Relaxed structures: ZnS

In ZnS, one Zn atom in 18 (site 2 of 3) was replaced by Li, Al or Cu. All runs used one cell of 36 atoms, in which the atoms and the lattice relaxed.

Li substituting for Zn (site 2 of 3) in ZnS (P63mc), 1 in 18, spin-polarized, relaxed in PBEsol (VASP):
{"group": "P31m", "cell": {"a": 6.561, "c": 18.588}, "sites": [["Li", "1a", 0, 0, 0.3332], ["S", "1a", 0, 0, 0.2068], ["S", "1a", 0, 0, 0.5409], ["S", "2b", "1/3", "2/3", 0.2086], ["S", "2b", "1/3", "2/3", 0.5427], ["S", "3c", 0, 0.3326, 0.7085], ["S", "3c", 0, 0.3344, 0.0415], ["S", "3c", 0, 0.6609, 0.3754], ["S", "3c", 0, 0.6666, 0.8748], ["Zn", "1a", 0, 0, 0.6653], ["Zn", "2b", "1/3", "2/3", 0.3348], ["Zn", "2b", "1/3", "2/3", 0.6669], ["Zn", "3c", 0, 0.3302, 0.1674], ["Zn", "3c", 0, 0.333, 0.8332], ["Zn", "3c", 0, 0.6641, 0.4983], ["Zn", "3c", 0, 0.6675, 0.0002]]}

Cu substituting for Zn (site 2 of 3) in ZnS (P63mc), 1 in 18, spin-polarized, relaxed in PBEsol (VASP):
{"group": "P31m", "cell": {"a": 6.541, "c": 18.577}, "sites": [["Cu", "1a", 0, 0, 0.6668], ["S", "1a", 0, 0, 0.4583], ["S", "1a", 0, 0, 0.7892], ["S", "2b", "1/3", "2/3", 0.4587], ["S", "2b", "1/3", "2/3", 0.7912], ["S", "3c", 0, 0.3265, 0.6261], ["S", "3c", 0, 0.3333, 0.1249], ["S", "3c", 0, 0.6665, 0.2917], ["S", "3c", 0, 0.6666, 0.9576], ["Zn", "1a", 0, 0, 0.3338], ["Zn", "2b", "1/3", "2/3", 0.3339], ["Zn", "2b", "1/3", "2/3", 0.6662], ["Zn", "3c", 0, 0.333, 0.5016], ["Zn", "3c", 0, 0.3332, 0.9996], ["Zn", "3c", 0, 0.6666, 0.1669], ["Zn", "3c", 0, 0.67, 0.8324]]}
